Relaxed structures: Al5P2As3

The amount of Se in Al5P2As3 was varied, by putting it in place of one As atom (site 1 of 2) in cells of 60, 40 and 20 atoms. In each cell the atoms and the lattice relaxed.

Al5P2As3 (C2), relaxed in r2SCAN (our DFT code):
{"group": "C2", "cell": {"a": 12.511, "b": 5.597, "c": 8.847, "beta": 134.98}, "sites": [["Al", "2a", 0, 0.3863, 0], ["Al", "4c", 0.1063, 0.8999, 0.8081], ["Al", "4c", 0.2022, 0.407, 0.6063], ["As", "2b", 0, 0.1499, 0.5], ["As", "4c", 0.0982, 0.65, 0.2968], ["P", "4c", 0.1997, 0.15, 0.098]]}

Al5P2As3 (C2), relaxed in LDA (VASP):
{"group": "C2", "cell": {"a": 12.433, "b": 5.562, "c": 8.792, "beta": 134.98}, "sites": [["Al", "2a", 0, 0.3854, 0], ["Al", "4c", 0.1065, 0.8999, 0.8084], ["Al", "4c", 0.2023, 0.4075, 0.6066], ["As", "2b", 0, 0.1498, 0.5], ["As", "4c", 0.0981, 0.65, 0.2965], ["P", "4c", 0.1997, 0.1501, 0.0979]]}

Al5P2As3 (C2), relaxed in r2SCAN+D3(BJ) (our DFT code):
{"group": "C2", "cell": {"a": 12.456, "b": 5.573, "c": 8.808, "beta": 134.98}, "sites": [["Al", "2a", 0, 0.3863, 0], ["Al", "4c", 0.1063, 0.8999, 0.8081], ["Al", "4c", 0.2022, 0.4071, 0.6063], ["As", "2b", 0, 0.1498, 0.5], ["As", "4c", 0.0982, 0.65, 0.2967], ["P", "4c", 0.1997, 0.15, 0.098]]}

Al5P2As3 (C2), relaxed in rev-vdW-DF2 (CP2K):
{"group": "C2", "cell": {"a": 12.598, "b": 5.637, "c": 8.91, "beta": 134.97}, "sites": [["Al", "2a", 0, 0.3843, 0], ["Al", "4c", 0.1071, 0.8998, 0.8091], ["Al", "4c", 0.2025, 0.4082, 0.6072], ["As", "2b", 0, 0.1498, 0.5], ["As", "4c", 0.098, 0.6499, 0.2962], ["P", "4c", 0.1996, 0.15, 0.0976]]}

Se substituting for As (site 1 of 2) in Al5P2As3 (C2), 5.56% Se, relaxed in r2SCAN (our DFT code):
60
Lattice="-0.0059 8.3925 -6.2573 -0.005 -8.3922 -6.257 -12.4918 0.0007 -0.0109" pbc="T T T"
Al -2.527 -0.559 -11.325
As -0.637 -1.963 -10.658
Se -6.886 0.841 -10.662
Al -11.251 -0.517 -10.06
Al -4.928 2.331 -10.027
As -9.381 -1.959 -9.409
As -3.137 0.824 -9.388
As -9.37 3.637 -9.384
Al -1.265 -3.318 -8.717
Al -7.538 -0.576 -8.653
Al -1.275 2.283 -8.718
As -11.863 -4.753 -8.13
As -5.612 -1.957 -8.125
As -11.883 0.837 -8.126
As -5.64 3.638 -8.11
Al -3.706 -6.155 -7.459
Al -9.97 -3.353 -7.461
Al -9.988 2.237 -7.463
Al -3.723 5.037 -7.462
Al -3.721 -0.556 -7.441
P -1.875 -7.555 -6.873
P -8.121 -4.753 -6.884
P -1.892 -1.963 -6.869
P -8.138 0.852 -6.884
P -1.894 3.637 -6.868
P -8.142 6.439 -6.872
Al -12.489 -6.223 -6.27
Al -6.255 -3.421 -6.259
Al -0.01 -0.639 -6.254
Al -6.25 2.156 -6.254
Al -0.007 4.958 -6.261
Al -6.229 7.706 -6.338
P -10.607 -7.562 -5.654
P -4.378 -4.757 -5.654
P -10.615 -1.957 -5.657
P -10.619 3.637 -5.656
P -4.371 0.841 -5.636
P -4.37 6.435 -5.636
Al -8.849 -6.094 -5.091
Al -2.53 -3.358 -5.053
Al -8.783 -0.56 -5.074
Al -2.529 2.236 -5.056
Al -8.78 5.024 -5.073
As -0.631 -4.76 -4.4
As -6.879 -1.949 -4.407
As -0.631 0.837 -4.401
As -6.88 3.635 -4.407
Al -11.235 -3.318 -3.814
Al -4.986 -0.523 -3.792
Al -11.236 2.277 -3.809
Al -4.989 5.061 -3.798
As -3.124 -1.96 -3.127
As -9.37 0.84 -3.147
As -3.122 3.635 -3.129
Al -7.505 -3.302 -2.471
Al -1.255 -0.524 -2.466
Al -7.514 2.275 -2.475
As -11.859 -1.964 -1.871
As -5.616 0.855 -1.856
Al -9.967 -0.555 -1.223

Se substituting for As (site 1 of 2) in Al5P2As3 (C2), 5.56% Se, relaxed in PBEsol (our DFT code):
60
Lattice="-0.0065 8.3845 -6.2504 -0.0056 -8.3844 -6.2502 -12.4761 0.0007 -0.0121" pbc="T T T"
Al -2.524 -0.559 -11.315
Se -6.878 0.84 -10.653
As -0.636 -1.963 -10.649
Al -11.238 -0.514 -10.051
Al -4.925 2.33 -10.018
As -9.372 -1.959 -9.401
As -3.135 0.82 -9.378
As -9.358 3.634 -9.371
Al -1.264 -3.312 -8.705
Al -1.278 2.284 -8.708
Al -7.529 -0.572 -8.647
As -11.848 -4.749 -8.12
As -5.604 -1.955 -8.116
As -11.874 0.835 -8.116
As -5.637 3.635 -8.097
Al -9.954 -3.35 -7.452
Al -9.978 2.234 -7.454
Al -3.721 5.032 -7.452
Al -3.698 -6.149 -7.448
Al -3.716 -0.555 -7.429
P -1.871 -7.548 -6.865
P -8.11 -4.748 -6.877
P -1.892 -1.963 -6.86
P -8.13 0.854 -6.878
P -1.895 3.634 -6.86
P -8.136 6.435 -6.863
Al -12.47 -6.222 -6.264
Al -6.247 -3.42 -6.253
Al -0.009 4.948 -6.255
Al -6.222 7.698 -6.329
Al -0.011 -0.645 -6.247
Al -6.243 2.148 -6.247
P -4.373 -4.752 -5.65
P -10.601 -1.955 -5.653
P -10.606 3.633 -5.652
P -10.591 -7.557 -5.65
P -4.366 0.84 -5.629
P -4.363 6.429 -5.63
Al -8.836 -6.089 -5.086
Al -8.773 -0.559 -5.075
Al -2.527 2.233 -5.053
Al -8.772 5.018 -5.071
Al -2.53 -3.357 -5.049
As -0.63 -4.757 -4.397
As -6.87 -1.946 -4.405
As -0.629 0.835 -4.398
As -6.871 3.632 -4.405
Al -11.219 -3.313 -3.813
Al -4.98 -0.52 -3.786
Al -11.222 2.277 -3.808
Al -4.981 5.057 -3.796
As -3.12 -1.959 -3.124
As -9.358 0.838 -3.147
As -3.116 3.631 -3.126
Al -7.496 -3.292 -2.467
Al -1.253 -0.521 -2.462
Al -7.505 2.276 -2.473
As -11.845 -1.964 -1.869
As -5.608 0.857 -1.853
Al -9.954 -0.554 -1.222

Se substituting for As (site 1 of 2) in Al5P2As3 (C2), 5.56% Se, relaxed in r2SCAN+D3(BJ) (our DFT code):
60
Lattice="-0.0061 8.3561 -6.23 -0.0053 -8.3558 -6.2297 -12.4369 0.0006 -0.0113" pbc="T T T"
Al -2.516 -0.557 -11.275
As -0.635 -1.955 -10.612
Se -6.856 0.837 -10.616
Al -11.202 -0.515 -10.016
Al -4.908 2.32 -9.984
As -9.34 -1.951 -9.369
As -3.124 0.819 -9.347
As -9.329 3.621 -9.342
Al -1.26 -3.303 -8.679
Al -1.271 2.273 -8.681
Al -7.505 -0.572 -8.618
As -11.811 -4.733 -8.094
As -5.587 -1.948 -8.091
As -11.832 0.833 -8.09
As -5.616 3.622 -8.074
Al -3.689 -6.128 -7.426
Al -9.925 -3.339 -7.43
Al -3.704 -0.554 -7.408
Al -9.945 2.227 -7.431
Al -3.708 5.015 -7.429
P -8.085 -4.733 -6.854
P -8.102 0.849 -6.855
P -1.866 -7.522 -6.843
P -1.884 -1.955 -6.839
P -1.887 3.622 -6.838
P -8.107 6.412 -6.841
Al -6.202 7.674 -6.308
Al -12.433 -6.196 -6.243
Al -6.227 -3.405 -6.232
Al -0.01 -0.637 -6.227
Al -6.222 2.146 -6.226
Al -0.008 4.936 -6.234
P -10.56 -7.53 -5.63
P -4.359 -4.736 -5.63
P -10.568 -1.949 -5.633
P -4.352 0.837 -5.611
P -10.573 3.621 -5.632
P -4.351 6.408 -5.611
Al -8.808 -6.069 -5.068
Al -8.744 -0.557 -5.053
Al -8.742 5.002 -5.051
Al -2.519 -3.344 -5.031
Al -2.518 2.226 -5.034
As -0.629 -4.74 -4.381
As -6.849 -1.94 -4.388
As -0.628 0.833 -4.382
As -6.85 3.62 -4.388
Al -11.186 -3.304 -3.798
Al -4.964 -0.52 -3.774
Al -11.187 2.267 -3.793
Al -4.967 5.039 -3.781
As -3.111 -1.952 -3.113
As -9.329 0.836 -3.134
As -3.108 3.619 -3.115
Al -7.473 -3.286 -2.461
Al -1.249 -0.522 -2.455
Al -7.481 2.265 -2.465
As -11.807 -1.956 -1.863
As -5.591 0.852 -1.847
Al -9.924 -0.553 -1.219

Se substituting for As (site 1 of 2) in Al5P2As3 (C2), 5.56% Se, relaxed in rev-vdW-DF2 (CP2K):
60
Lattice="-0.0068 8.4529 -6.3029 -0.0056 -8.4526 -6.3025 -12.5754 0.0009 -0.0124" pbc="T T T"
Al -2.549 -0.564 -11.415
As -0.642 -1.978 -10.739
Se -6.933 0.847 -10.744
Al -11.326 -0.513 -10.139
Al -4.961 2.353 -10.105
As -9.448 -1.974 -9.479
As -3.158 0.827 -9.457
As -9.433 3.665 -9.45
Al -1.277 -3.334 -8.774
Al -1.288 2.307 -8.776
Al -7.591 -0.574 -8.714
As -11.944 -4.787 -8.187
As -5.649 -1.972 -8.182
As -11.966 0.842 -8.182
As -5.681 3.665 -8.164
Al -3.726 -6.199 -7.506
Al -10.032 -3.377 -7.51
Al -3.742 -0.56 -7.488
Al -10.053 2.252 -7.512
Al -3.746 5.073 -7.511
P -1.888 -7.61 -6.921
P -8.177 -4.787 -6.932
P -1.908 -1.978 -6.916
P -8.195 0.859 -6.933
P -1.91 3.663 -6.916
P -8.2 6.486 -6.92
Al -6.271 7.753 -6.385
Al -12.571 -6.279 -6.318
Al -6.297 -3.456 -6.305
Al -0.012 -0.657 -6.3
Al -6.293 2.159 -6.3
Al -0.008 4.982 -6.307
P -10.676 -7.617 -5.699
P -4.406 -4.792 -5.699
P -10.685 -1.972 -5.702
P -4.4 0.847 -5.68
P -10.689 3.662 -5.701
P -4.398 6.481 -5.681
Al -8.91 -6.138 -5.133
Al -2.552 -3.384 -5.097
Al -8.846 -0.564 -5.119
Al -2.551 2.251 -5.1
Al -8.844 5.06 -5.117
As -0.635 -4.795 -4.436
As -6.925 -1.962 -4.443
As -0.635 0.842 -4.437
As -6.927 3.661 -4.443
Al -11.308 -3.336 -3.848
Al -5.017 -0.52 -3.825
Al -11.31 2.3 -3.843
Al -5.02 5.103 -3.833
As -3.145 -1.974 -3.15
As -9.433 0.846 -3.171
As -3.142 3.661 -3.152
Al -7.557 -3.316 -2.485
Al -1.264 -0.521 -2.478
Al -7.567 2.299 -2.489
As -11.939 -1.979 -1.882
As -5.653 0.863 -1.869
Al -10.03 -0.559 -1.226

Se substituting for As (site 1 of 2) in Al5P2As3 (C2), 8.33% Se, relaxed in r2SCAN (our DFT code):
40
Lattice="-6.2456 5.5992 6.2553 6.2446 5.5983 -6.2554 -6.2411 -5.5981 -6.2518" pbc="T T T"
As -3.119 0.824 -9.375
Al -1.261 2.288 -8.714
As 0.619 0.84 -8.109
Al -3.711 -0.559 -7.433
P -1.889 3.643 -6.86
Al 0.025 4.913 -6.331
Al -6.238 -3.428 -6.25
Al -6.238 2.158 -6.241
P -4.36 0.838 -5.63
P 1.884 3.645 -5.631
Al -2.524 2.234 -5.054
Al 3.727 5.042 -5.064
As -6.871 -1.96 -4.396
As -0.627 0.839 -4.399
As -6.871 3.639 -4.397
Se -0.628 6.437 -4.397
Al -4.983 -0.527 -3.79
Al 1.259 2.273 -3.797
Al -4.994 5.085 -3.789
As -3.114 -1.964 -3.113
As -3.128 3.644 -3.139
Al -1.256 -0.511 -2.462
Al -7.507 2.278 -2.468
Al -1.284 5.025 -2.386
As -5.607 0.854 -1.855
As 0.642 3.64 -1.862
As 0.616 9.232 -1.85
Al -9.96 -0.558 -1.21
Al -3.698 2.243 -1.198
Al -3.733 7.839 -1.194
P -1.871 0.841 -0.614
P -8.114 3.632 -0.614
P -1.887 6.449 -0.613
Al -6.246 4.968 0.003
P -10.604 0.829 0.61
P -4.37 3.635 0.605
Al -8.844 2.294 1.18
Al -2.527 5.033 1.195
Al -4.912 2.331 2.488
As -3.123 6.435 3.118

Se substituting for As (site 1 of 2) in Al5P2As3 (C2), 8.33% Se, relaxed in PBEsol (our DFT code):
40
Lattice="-6.2382 5.593 6.2469 6.2375 5.5924 -6.2471 -6.2354 -5.5921 -6.2448" pbc="T T T"
As -3.115 0.819 -9.361
Al -1.264 2.291 -8.702
As 0.614 0.84 -8.098
Al -3.706 -0.561 -7.418
P -1.891 3.641 -6.85
Al 0.024 4.907 -6.322
Al -6.23 -3.428 -6.243
Al -6.233 2.149 -6.233
P -4.356 0.837 -5.622
P 1.884 3.644 -5.623
Al -2.523 2.231 -5.05
Al 3.723 5.038 -5.059
As -6.863 -1.958 -4.393
As -0.625 0.838 -4.396
As -6.864 3.635 -4.395
Se -0.627 6.43 -4.393
Al -4.977 -0.527 -3.786
Al 1.259 2.272 -3.794
Al -4.99 5.083 -3.788
As -3.111 -1.963 -3.107
As -3.127 3.64 -3.138
Al -1.256 -0.507 -2.458
Al -7.5 2.277 -2.466
Al -1.282 5.024 -2.386
As -5.6 0.856 -1.852
As 0.642 3.636 -1.859
As 0.611 9.22 -1.844
Al -9.951 -0.56 -1.212
Al -3.69 2.242 -1.196
Al -3.732 7.831 -1.189
P -1.868 0.842 -0.612
P -8.104 3.627 -0.614
P -1.889 6.445 -0.612
Al -6.239 4.958 0.002
P -10.591 0.826 0.605
P -4.365 3.63 0.602
Al -8.833 2.288 1.177
Al -2.526 5.025 1.189
Al -4.907 2.327 2.484
As -3.119 6.427 3.111

Se substituting for As (site 1 of 2) in Al5P2As3 (C2), 8.33% Se, relaxed in r2SCAN+D3(BJ) (our DFT code):
40
Lattice="-6.2185 5.5735 6.225 6.2178 5.5728 -6.2252 -6.218 -5.5727 -6.2253" pbc="T T T"
As -3.109 0.819 -9.332
Al -1.259 2.278 -8.675
As 0.614 0.837 -8.072
Al -3.698 -0.558 -7.399
P -1.884 3.628 -6.829
Al 0.023 4.892 -6.3
Al -6.215 -3.413 -6.224
Al -6.215 2.147 -6.214
P -4.344 0.834 -5.605
P 1.875 3.63 -5.604
Al -2.515 2.223 -5.032
Al 3.711 5.019 -5.039
As -6.844 -1.951 -4.378
As -0.625 0.835 -4.379
As -6.845 3.622 -4.379
Se -0.626 6.408 -4.377
Al -4.964 -0.526 -3.773
Al 1.254 2.262 -3.78
Al -4.975 5.062 -3.774
As -3.102 -1.956 -3.099
As -3.116 3.628 -3.126
Al -1.252 -0.509 -2.452
Al -7.478 2.266 -2.46
Al -1.278 5.004 -2.378
As 0.639 3.624 -1.854
As -5.585 0.851 -1.848
As 0.611 9.189 -1.841
Al -9.922 -0.557 -1.209
Al -3.683 2.233 -1.194
Al -3.719 7.803 -1.189
P -1.863 0.838 -0.611
P -8.081 3.615 -0.613
P -1.88 6.421 -0.611
Al -6.22 4.945 0.001
P -10.561 0.825 0.604
P -4.352 3.618 0.6
Al -8.807 2.281 1.173
Al -2.516 5.009 1.189
Al -4.892 2.318 2.475
As -3.11 6.406 3.102

Se substituting for As (site 1 of 2) in Al5P2As3 (C2), 8.33% Se, relaxed in rev-vdW-DF2 (CP2K):
40
Lattice="-6.2884 5.6377 6.2974 6.2875 5.6369 -6.2975 -6.2886 -5.6367 -6.2985" pbc="T T T"
As -3.143 0.828 -9.441
Al -1.276 2.311 -8.771
As 0.619 0.846 -8.164
Al -3.736 -0.565 -7.479
P -1.908 3.669 -6.906
Al 0.023 4.939 -6.376
Al -6.285 -3.463 -6.297
Al -6.286 2.159 -6.288
P -4.392 0.844 -5.673
P 1.897 3.671 -5.673
Al -2.548 2.248 -5.097
Al 3.748 5.077 -5.105
As -6.922 -1.973 -4.433
As -0.632 0.845 -4.434
As -6.922 3.664 -4.435
Se -0.634 6.482 -4.432
Al -5.018 -0.526 -3.824
Al 1.269 2.294 -3.83
Al -5.03 5.127 -3.824
As -3.154 3.669 -3.163
As -3.137 -1.977 -3.135
Al -1.268 -0.507 -2.475
Al -7.565 2.299 -2.483
Al -1.295 5.067 -2.4
As -5.648 0.863 -1.869
As 0.647 3.665 -1.872
As 0.617 9.296 -1.858
Al -10.029 -0.564 -1.217
Al -3.72 2.258 -1.201
Al -3.758 7.892 -1.197
P -1.885 0.848 -0.616
P -8.174 3.657 -0.618
P -1.904 6.495 -0.615
Al -6.29 4.99 0.001
P -10.679 0.834 0.607
P -4.399 3.659 0.605
Al -8.91 2.306 1.18
Al -2.549 5.066 1.196
Al -4.944 2.35 2.5
As -3.145 6.48 3.138

Se substituting for As (site 1 of 2) in Al5P2As3 (C2), 16.7% Se, relaxed in r2SCAN (our DFT code):
20
Lattice="-6.2335 -2.7851 -0.0034 -0.0066 2.7923 -6.2469 6.2511 -5.6173 -6.2548" pbc="T T T"
P 1.883 -4.786 -11.9
Al 3.64 -3.321 -11.321
Al 1.33 -6.079 -10.015
As 3.132 -1.981 -9.359
Al -1.249 -3.312 -8.708
As 0.624 -4.769 -8.104
Al 2.525 -3.376 -7.436
Al -3.696 -0.553 -7.445
P 4.376 -4.77 -6.868
P -1.879 -1.957 -6.863
Al 0.028 -0.689 -6.327
Al 0.018 -6.232 -6.244
P 1.88 -1.967 -5.632
Al -2.511 -3.369 -5.069
As -0.619 -4.761 -4.4
Se -0.637 0.837 -4.4
Al 1.274 -3.344 -3.799
As -3.122 -1.968 -3.149
Al -1.286 -0.571 -2.39
As 0.646 -1.951 -1.874

Se substituting for As (site 1 of 2) in Al5P2As3 (C2), 16.7% Se, relaxed in PBEsol (our DFT code):
20
Lattice="-6.2272 -2.7809 -0.0028 -0.006 2.7882 -6.2383 6.2457 -5.6094 -6.247" pbc="T T T"
P 1.883 -4.781 -11.885
Al 3.64 -3.32 -11.306
Al 1.326 -6.07 -10.002
As 3.132 -1.979 -9.343
Al -1.247 -3.302 -8.692
As 0.621 -4.761 -8.089
Al 2.523 -3.374 -7.423
Al -3.689 -0.551 -7.434
P 4.372 -4.762 -6.859
P -1.878 -1.952 -6.851
Al 0.029 -0.687 -6.317
Al 0.02 -6.229 -6.234
P 1.879 -1.964 -5.625
Al -2.507 -3.368 -5.066
As -0.616 -4.755 -4.395
Se -0.636 0.836 -4.397
Al 1.276 -3.338 -3.794
As -3.121 -1.969 -3.149
Al -1.288 -0.565 -2.392
As 0.646 -1.945 -1.872

Se substituting for As (site 1 of 2) in Al5P2As3 (C2), 16.7% Se, relaxed in LDA (VASP):
20
Lattice="-6.1905 -2.7651 -0.003 -0.0076 2.7754 -6.2062 6.2116 -5.584 -6.2134" pbc="T T T"
P 1.873 -4.758 -11.823
Al 3.621 -3.304 -11.246
Al 1.317 -6.041 -9.95
As 3.114 -1.971 -9.293
Al -1.238 -3.285 -8.646
As 0.618 -4.738 -8.047
Al 2.51 -3.358 -7.382
Al -3.668 -0.546 -7.397
P 4.349 -4.74 -6.823
P -1.868 -1.941 -6.815
Al 0.028 -0.682 -6.282
Al 0.023 -6.198 -6.2
P 1.867 -1.955 -5.594
Al -2.492 -3.349 -5.039
As -0.612 -4.731 -4.372
Se -0.635 0.833 -4.375
Al 1.27 -3.323 -3.773
As -3.103 -1.957 -3.133
Al -1.278 -0.56 -2.382
As 0.643 -1.936 -1.863

Se substituting for As (site 1 of 2) in Al5P2As3 (C2), 16.7% Se, relaxed in r2SCAN+D3(BJ) (our DFT code):
20
Lattice="-6.2081 -2.7731 -0.0055 -0.0075 2.7776 -6.2202 6.2219 -5.5894 -6.228" pbc="T T T"
P 1.87 -4.765 -11.85
Al 3.622 -3.308 -11.273
Al 1.317 -6.052 -9.973
As 3.117 -1.973 -9.318
Al -1.247 -3.298 -8.671
As 0.617 -4.747 -8.07
Al 2.51 -3.361 -7.404
Al -3.682 -0.552 -7.416
P 4.355 -4.746 -6.84
P -1.873 -1.948 -6.834
Al 0.025 -0.685 -6.3
Al 0.014 -6.204 -6.218
P 1.87 -1.957 -5.608
Al -2.502 -3.356 -5.05
As -0.618 -4.739 -4.382
Se -0.635 0.833 -4.382
Al 1.267 -3.329 -3.783
As -3.11 -1.96 -3.139
Al -1.281 -0.567 -2.384
As 0.643 -1.94 -1.867

Se substituting for As (site 1 of 2) in Al5P2As3 (C2), 16.7% Se, relaxed in rev-vdW-DF2 (CP2K):
20
Lattice="-6.2803 -2.8021 -0.0002 -0.005 2.8128 -6.2955 6.3045 -5.6587 -6.3054" pbc="T T T"
P 1.906 -4.82 -11.995
Al 3.672 -3.345 -11.414
Al 1.346 -6.117 -10.097
As 3.161 -1.994 -9.429
Al -1.255 -3.325 -8.768
As 0.632 -4.801 -8.163
Al 2.553 -3.402 -7.486
Al -3.716 -0.555 -7.495
P 4.411 -4.805 -6.921
P -1.891 -1.969 -6.912
Al 0.033 -0.7 -6.374
Al 0.024 -6.289 -6.293
P 1.899 -1.982 -5.679
Al -2.53 -3.393 -5.114
As -0.619 -4.795 -4.438
Se -0.643 0.845 -4.438
Al 1.291 -3.362 -3.835
As -3.145 -1.982 -3.172
Al -1.294 -0.566 -2.405
As 0.654 -1.965 -1.888
